Crystal record: Cs2ScO6Cl (Fm-3m)

Cs2ScO6Cl was modelled from Na2ScO6I (R-3) by replacing I by Cl, then replacing Na by Cs.

Method
We optimised the atoms and lattice with plane-wave HSE06 in our DFT code, keeping the symmetry. For comparison we relaxed it with r2SCAN (our DFT code), the machine-learned potential MACE-MPA-0 and SCAN+rVV10 (VASP).

Computing times, on virtual CPUs of a shared AMD EPYC server
Method | k-points | One run
HSE06 (our DFT code) | 7×7×7 | 31 s on 6 CPUs
r2SCAN (our DFT code) | 7×7×7 | 23 s on 1 CPU
r2SCAN (our DFT code, second run) | 7×7×7 | 15 s on 1 CPU
SCAN+rVV10 (VASP) | 7×7×7 | not given
sX-LDA (VASP) | 3×3×3 | not given
MACE-MPA-0 | n/a | under 1 s on 1 CPU
One run is the wall time to compute the 10-atom cell from scratch, at fixed geometry with those k-points, plus any analysis of its bands, orbitals and charges, which differs between methods. Semilocal runs correct the energies, forces and stresses of sX-LDA (VASP) for a coarse k-mesh, and a single run's time leaves them out.

A machine-learned potential finds that this structure, once disturbed, distorts and gains at least 469 meV per atom. SCAN+rVV10 is the meta-GGA SCAN with nonlocal correlation for dispersion forces. SCAN+rVV10 typically makes a semiconductor's gap 0.8 eV too narrow.

Structure
data_Cs2ScO6Cl
_symmetry_space_group_name_H-M 'Fm-3m'
_symmetry_Int_Tables_number 225
_cell_length_a 8.062
_cell_length_b 8.062
_cell_length_c 8.062
_cell_angle_alpha 90
_cell_angle_beta 90
_cell_angle_gamma 90
loop_
_atom_site_label
_atom_site_fract_x
_atom_site_fract_y
_atom_site_fract_z
O1 0 0 0.2878
Cs1 0.25 0.25 0.25
Sc1 0 0 0
Cl1 0 0 0.5

Properties
Property | HSE06 | r2SCAN | MACE-MPA-0 | SCAN+rVV10
Band gap (eV) | 1.76 | 0.33 | n/a | 0.26
Formation energy (eV/atom) | −0.496 | −0.706 | −0.741 | −0.870
Volume per atom (Å³) | 13.10 | 13.34 | 15.51 | 13.20
Highest phonon at Γ (cm⁻¹) | n/a | n/a | 300 | n/a

Local-orbital LDA in the program CP2K disagrees on the highest TO phonon at Γ, giving 445 cm⁻¹. PBEsol in our DFT code disagrees on the highest TO phonon at Γ, giving 411 cm⁻¹.

Stability
At 0 K, PBEsol in our DFT code finds it unstable, with imaginary vibration at the zone centre (down to 512i cm⁻¹).